Relaxed structures: BaAsF

Films of BaAsF with (001) faces were cut to different thicknesses. Each has the bulk's composition, and bare surfaces. Indices refer to the conventional cell of the ordered crystal (Cmcm). The in-plane lattice was held at the bulk's, and all atoms relaxed.

BaAsF (Cmcm), relaxed in PBEsol:
{"group": "Cmcm", "cell": {"a": 4.437, "b": 14.566, "c": 4.299}, "sites": [["As", "4c", 0, 0.4576, 0.25], ["Ba", "4c", 0, 0.1497, 0.25], ["F", "4c", 0, 0.254, 0.75]]}

The (001) surface of BaAsF (Cmcm), 4.3 Å film, relaxed in r2SCAN:
6
Lattice="7.712 -0.0246 0 -1.3062 4.3189 0 0 0 15.1658" pbc="T T F"
As 6.677 2.019 6.51
F 2.639 3.155 6.546
Ba 2.106 0.637 6.764
Ba 4.3 3.657 8.402
F 3.767 1.139 8.62
As -0.271 2.275 8.656

The (001) surface of BaAsF (Cmcm), 4.3 Å film, relaxed in PBEsol:
6
Lattice="7.6136 -0.0148 0 -1.2842 4.2464 0 0 0 15.1658" pbc="T T F"
As 6.59 1.993 6.506
F 2.615 3.108 6.541
Ba 2.067 0.625 6.789
Ba 4.262 3.606 8.377
F 3.714 1.123 8.624
As -0.261 2.238 8.66

The (001) surface of BaAsF (Cmcm), 6.5 Å film, relaxed in r2SCAN:
9
Lattice="7.712 -0.0246 0 -1.3062 4.3189 0 0 0 17.3315" pbc="T T F"
Ba 2.204 0.666 6.475
F 2.678 3.167 6.503
As 6.607 1.998 6.647
F 3.447 1.042 8.666
As -0.011 2.354 8.666
Ba 4.24 3.639 8.666
As 6.607 1.998 10.685
F 2.678 3.167 10.829
Ba 2.204 0.666 10.856

The (001) surface of BaAsF (Cmcm), 6.5 Å film, relaxed in PBEsol:
9
Lattice="7.6136 -0.0148 0 -1.2842 4.2464 0 0 0 17.3315" pbc="T T F"
Ba 2.161 0.654 6.513
F 2.649 3.119 6.519
As 6.514 1.97 6.631
F 3.425 1.036 8.666
As 0.003 2.318 8.666
Ba 4.208 3.59 8.666
As 6.514 1.97 10.7
Ba 2.161 0.654 10.818
F 2.649 3.119 10.813

The (001) surface of BaAsF (Cmcm), 8.7 Å film, relaxed in r2SCAN:
12
Lattice="7.712 -0.0246 0 -1.3062 4.3189 0 0 0 19.4973" pbc="T T F"
F 2.611 3.146 6.465
Ba 2.099 0.635 6.551
As 6.642 2.009 6.749
Ba 4.2 3.627 8.502
F 3.487 1.054 8.652
As 0.057 2.374 8.777
As 6.349 1.92 10.72
F 2.919 3.24 10.845
Ba 2.206 0.667 10.995
As -0.236 2.286 12.748
Ba 4.307 3.66 12.946
F 3.795 1.148 13.032

The (001) surface of BaAsF (Cmcm), 8.7 Å film, relaxed in PBEsol:
12
Lattice="7.6136 -0.0148 0 -1.2842 4.2464 0 0 0 19.4973" pbc="T T F"
F 2.606 3.106 6.489
Ba 2.085 0.631 6.588
As 6.555 1.982 6.744
Ba 4.176 3.58 8.524
F 3.458 1.046 8.667
As 0.074 2.34 8.772
As 6.255 1.892 10.725
F 2.872 3.186 10.83
Ba 2.153 0.651 10.973
As -0.225 2.249 12.753
Ba 4.244 3.601 12.909
F 3.723 1.126 13.008

The (001) surface of BaAsF (Cmcm), 10.8 Å film, relaxed in r2SCAN:
15
Lattice="7.712 -0.0246 0 -1.3062 4.3189 0 0 0 21.663" pbc="T T F"
F 2.608 3.146 6.541
Ba 2.102 0.636 6.578
As 6.648 2.01 6.792
F 3.555 1.075 8.628
Ba 4.274 3.65 8.551
As 0.032 2.367 8.841
Ba 2.232 0.675 10.832
As 6.326 1.913 10.832
F 2.874 3.226 10.832
As 0.032 2.367 12.822
F 3.555 1.075 13.035
Ba 4.274 3.65 13.112
As 6.648 2.01 14.871
Ba 2.102 0.636 15.085
F 2.608 3.146 15.122

The (001) surface of BaAsF (Cmcm), 10.8 Å film, relaxed in PBEsol:
15
Lattice="7.6136 -0.0148 0 -1.2842 4.2464 0 0 0 21.663" pbc="T T F"
Ba 2.081 0.629 6.623
F 2.594 3.102 6.571
As 6.549 1.981 6.794
Ba 4.239 3.599 8.585
F 3.513 1.063 8.656
As 0.042 2.33 8.837
Ba 2.177 0.659 10.832
As 6.235 1.886 10.832
F 2.825 3.172 10.832
As 0.042 2.33 12.826
F 3.513 1.063 13.007
Ba 4.239 3.599 13.078
As 6.549 1.981 14.869
Ba 2.081 0.629 15.04
F 2.594 3.102 15.092
